Relaxed structures: BaCu2Al

Films of BaCu2Al were cut with (10-10) or (11-20) faces. Each has the bulk's composition, and bare surfaces. Indices refer to the conventional cell of the ordered crystal (R-3m). The in-plane lattice was held at the bulk's, and all atoms relaxed.

BaCu2Al (R-3m), relaxed in r2SCAN:
{"group": "R-3m", "cell": {"a": 4.302, "c": 17.196}, "sites": [["Al", "3b", 0, 0, 0.5], ["Ba", "3a", 0, 0, 0], ["Cu", "6c", 0, 0, 0.1844]]}

The (10-10) surface of BaCu2Al (R-3m), 12.3 Å film, relaxed in r2SCAN:
40
Lattice="4.3019 0 0 0 17.1969 0 0 0 24.1081" pbc="T T F"
Ba 2.151 5.815 6.343
Cu 2.151 2.731 6.65
Cu 2.151 8.85 6.696
Al 2.151 14.179 6.697
Ba 0 11.373 7.197
Al 0 3.199 7.691
Cu 0 8.265 7.735
Cu 0 14.551 7.789
Ba 2.151 0.1 8.575
Cu 2.151 3.299 9.006
Al 2.151 8.613 9.059
Cu 2.151 14.056 9.084
Cu 0 2.593 10.132
Ba 0 5.793 10.199
Cu 0 8.96 10.21
Al 0 14.362 10.202
Al 2.151 2.809 11.421
Ba 2.151 11.459 11.368
Cu 2.151 8.312 11.512
Cu 2.151 14.673 11.482
Cu 0 3.153 12.596
Cu 0 13.989 12.626
Ba 0 0.006 12.74
Al 0 8.656 12.688
Cu 2.151 2.505 13.898
Ba 2.151 5.671 13.909
Al 2.151 14.3 13.906
Cu 2.151 8.872 13.976
Al 0 2.852 15.049
Cu 0 14.605 15.024
Cu 0 8.165 15.102
Ba 0 11.365 15.533
Cu 2.151 14.11 16.32
Cu 2.151 3.2 16.373
Al 2.151 8.266 16.417
Ba 2.151 0.091 16.911
Cu 0 2.614 17.412
Al 0 14.482 17.412
Cu 0 8.734 17.458
Ba 0 5.65 17.765

The (10-10) surface of BaCu2Al (R-3m), 12.3 Å film, relaxed in PBEsol:
40
Lattice="4.2755 0 0 0 16.8564 0 0 0 24.1081" pbc="T T F"
Ba 2.138 5.689 6.45
Cu 2.138 2.631 6.677
Cu 2.138 8.718 6.698
Al 2.138 13.902 6.698
Ba 0 11.163 7.363
Al 0 3.122 7.722
Cu 0 8.074 7.734
Cu 0 14.287 7.802
Ba 2.138 0.084 8.654
Cu 2.138 3.243 9.031
Al 2.138 8.411 9.057
Cu 2.138 13.736 9.09
Cu 0 2.508 10.152
Ba 0 5.67 10.232
Cu 0 8.793 10.207
Al 0 14.062 10.211
Al 2.138 2.737 11.432
Ba 2.138 11.227 11.401
Cu 2.138 8.123 11.501
Cu 2.138 14.397 11.476
Cu 0 3.115 12.607
Cu 0 13.697 12.632
Ba 0 0.011 12.707
Al 0 8.501 12.676
Cu 2.138 2.445 13.901
Ba 2.138 5.568 13.876
Al 2.138 14.032 13.897
Cu 2.138 8.73 13.957
Cu 0 14.358 15.018
Al 0 2.826 15.051
Cu 0 7.995 15.077
Ba 0 11.154 15.454
Cu 2.138 13.807 16.306
Cu 2.138 3.164 16.374
Al 2.138 8.115 16.386
Ba 2.138 0.075 16.745
Cu 0 2.519 17.41
Cu 0 8.606 17.431
Al 0 14.192 17.41
Ba 0 5.549 17.658

The (11-20) surface of BaCu2Al (R-3m), 12.8 Å film, relaxed in r2SCAN:
24
Lattice="6.2472 0.0317 0 -2.997 6.8218 0 0 0 23.6888" pbc="T T F"
Ba -1.499 3.411 5.938
Al 3.124 0.016 6.519
Cu 1.946 2.216 6.605
Cu 1.304 4.638 6.605
Ba 0 0 8.395
Cu 2.948 1.275 8.673
Al 1.625 3.427 8.677
Cu 0.302 5.579 8.673
Ba -1.499 3.411 10.686
Al 3.124 0.016 10.805
Cu 1.847 2.15 10.783
Cu 1.403 4.704 10.783
Cu 2.901 1.293 12.906
Al 1.625 3.427 12.884
Cu 0.349 5.56 12.906
Ba 0 0 13.002
Al 3.124 0.016 15.012
Cu 1.8 2.168 15.016
Cu 1.45 4.685 15.016
Ba -1.499 3.411 15.294
Cu 2.802 1.227 17.084
Cu 0.448 5.627 17.084
Al 1.625 3.427 17.17
Ba 0 0 17.751

The (11-20) surface of BaCu2Al (R-3m), 12.8 Å film, relaxed in PBEsol:
24
Lattice="6.1371 0 0 -2.9786 6.7799 0 0 0 23.6888" pbc="T T F"
Ba -1.489 3.39 6.115
Al 3.069 0 6.538
Cu 1.853 2.171 6.614
Cu 1.305 4.609 6.614
Ba 0 0 8.46
Cu 2.917 1.266 8.68
Al 1.579 3.39 8.687
Cu 0.242 5.514 8.68
Ba -1.489 3.39 10.735
Al 3.069 0 10.796
Cu 1.793 2.122 10.788
Cu 1.366 4.658 10.788
Cu 2.855 1.268 12.901
Al 1.579 3.39 12.892
Cu 0.304 5.512 12.901
Ba 0 0 12.953
Al 3.069 0 15.002
Cu 1.731 2.124 15.009
Cu 1.427 4.656 15.009
Ba -1.489 3.39 15.229
Cu 2.794 1.219 17.074
Cu 0.364 5.561 17.074
Al 1.579 3.39 17.151
Ba 0 0 17.574
